Relaxed structures: TiRuAl2

One point defect at a time was put into TiRuAl2: Ru-on-Al antisite (next to 4 Al and 4 Ru); Al vacancy (next to 4 Al and 4 Ti); Ti-on-Ru antisite. The perfect cell has 32 atoms. Its lattice was held, and the atoms relaxed.

A neutral Ru-on-Al antisite (next to 4 Al and 4 Ru) in TiRuAl2 (F-43m), 32-atom cell, spin-polarized, relaxed in r2SCAN:
{"group": "F-43m", "cell": {"a": 12.234}, "sites": [["Al", "4c", 0.25, 0.25, 0.25], ["Al", "16e", 0.1231, 0.1231, 0.3769], ["Al", "16e", 0.1277, 0.1277, 0.8723], ["Al", "24f", 0, 0, 0.2498], ["Ru", "4d", 0.25, 0.25, 0.75], ["Ru", "16e", 0.1224, 0.1224, 0.6224], ["Ru", "16e", 0.1253, 0.1253, 0.1253], ["Ti", "4a", 0, 0, 0], ["Ti", "4b", 0, 0, 0.5], ["Ti", "24g", 0.0029, 0.25, 0.25]]}

A neutral Ru-on-Al antisite (next to 4 Al and 4 Ru) in TiRuAl2 (F-43m), 32-atom cell, spin-polarized, relaxed in PBEsol (doubtful):
{"group": "F-43m", "cell": {"a": 12.192}, "sites": [["Al", "4c", 0.25, 0.25, 0.25], ["Al", "16e", 0.1228, 0.1228, 0.3772], ["Al", "16e", 0.1287, 0.1287, 0.8713], ["Al", "24f", 0, 0, 0.2493], ["Ru", "4d", 0.25, 0.25, 0.75], ["Ru", "16e", 0.121, 0.121, 0.621], ["Ru", "16e", 0.1253, 0.1253, 0.1253], ["Ti", "4a", 0, 0, 0], ["Ti", "4b", 0, 0, 0.5], ["Ti", "24g", 0.0023, 0.25, 0.25]]}

A neutral Al vacancy (next to 4 Al and 4 Ti) in TiRuAl2 (F-43m), 32-atom cell, relaxed in r2SCAN:
{"group": "F-43m", "cell": {"a": 12.234}, "sites": [["Al", "4b", 0, 0, 0.5], ["Al", "16e", 0.1222, 0.1222, 0.8778], ["Al", "16e", 0.1262, 0.1262, 0.3738], ["Al", "24g", 0.0039, 0.25, 0.25], ["Ru", "4c", 0.25, 0.25, 0.25], ["Ru", "4d", 0.25, 0.25, 0.75], ["Ru", "24f", 0, 0, 0.2538], ["Ti", "16e", 0.1156, 0.1156, 0.1156], ["Ti", "16e", 0.1261, 0.1261, 0.6261]]}

A neutral Al vacancy (next to 4 Al and 4 Ti) in TiRuAl2 (F-43m), 32-atom cell, relaxed in PBEsol:
{"group": "F-43m", "cell": {"a": 12.192}, "sites": [["Al", "4b", 0, 0, 0.5], ["Al", "16e", 0.1211, 0.1211, 0.8789], ["Al", "16e", 0.1262, 0.1262, 0.3738], ["Al", "24g", 0.0032, 0.25, 0.25], ["Ru", "4c", 0.25, 0.25, 0.25], ["Ru", "4d", 0.25, 0.25, 0.75], ["Ru", "24f", 0, 0, 0.2539], ["Ti", "16e", 0.1161, 0.1161, 0.1161], ["Ti", "16e", 0.1261, 0.1261, 0.6261]]}

A neutral Ti-on-Ru antisite in TiRuAl2 (F-43m), 32-atom cell, spin-polarized, relaxed in r2SCAN:
{"group": "F-43m", "cell": {"a": 12.234}, "sites": [["Al", "4a", 0, 0, 0], ["Al", "4b", 0, 0, 0.5], ["Al", "16e", 0.1224, 0.1224, 0.8776], ["Al", "16e", 0.125, 0.125, 0.375], ["Al", "24g", 0.0008, 0.25, 0.75], ["Ru", "4c", 0.25, 0.25, 0.25], ["Ru", "24f", 0, 0, 0.2493], ["Ti", "4d", 0.25, 0.25, 0.75], ["Ti", "16e", 0.1241, 0.1241, 0.6241], ["Ti", "16e", 0.1252, 0.1252, 0.1252]]}

A neutral Ti-on-Ru antisite in TiRuAl2 (F-43m), 32-atom cell, spin-polarized, relaxed in PBEsol:
{"group": "F-43m", "cell": {"a": 12.192}, "sites": [["Al", "4a", 0, 0, 0], ["Al", "4b", 0, 0, 0.5], ["Al", "16e", 0.1226, 0.1226, 0.8774], ["Al", "16e", 0.125, 0.125, 0.375], ["Al", "24g", 0.0011, 0.25, 0.75], ["Ru", "4c", 0.25, 0.25, 0.25], ["Ru", "24f", 0, 0, 0.2494], ["Ti", "4d", 0.25, 0.25, 0.75], ["Ti", "16e", 0.1241, 0.1241, 0.6241], ["Ti", "16e", 0.1251, 0.1251, 0.1251]]}
